Relaxed structures: PdNiSi2

In PdNiSi2, every Ni atom was replaced by Ti, Co or Pt. Each began in the structure of PdNiSi2, and the atoms and the lattice relaxed within its symmetry.

PdTiSi2 (Pmn21), relaxed in PBEsol (VASP):
{"group": "Pmn2_1", "cell": {"a": 3.451, "b": 5.515, "c": 6.36}, "sites": [["Pd", "2a", 0, 0.7615, 0.8181], ["Si", "2a", 0, 0.3923, 0.0663], ["Si", "2a", 0, 0.9101, 0.4337], ["Ti", "2a", 0, 0.2759, 0.682]]}

PdCoSi2 (Pmn21), relaxed in PBEsol (VASP):
{"group": "Pmn2_1", "cell": {"a": 3.235, "b": 5.369, "c": 5.967}, "sites": [["Co", "2a", 0, 0.2559, 0.6983], ["Pd", "2a", 0, 0.7614, 0.8099], ["Si", "2a", 0, 0.44, 0.0684], ["Si", "2a", 0, 0.9177, 0.4235]]}

PdTiSi2 (Pmn21), held on the lattice of PdNiSi2, relaxed in PBEsol (VASP):
{"group": "Pmn2_1", "cell": {"a": 3.397, "b": 5.362, "c": 5.821}, "sites": [["Pd", "2a", 0, 0.7723, 0.8259], ["Si", "2a", 0, 0.3881, 0.0777], ["Si", "2a", 0, 0.9023, 0.4248], ["Ti", "2a", 0, 0.2842, 0.6716]]}
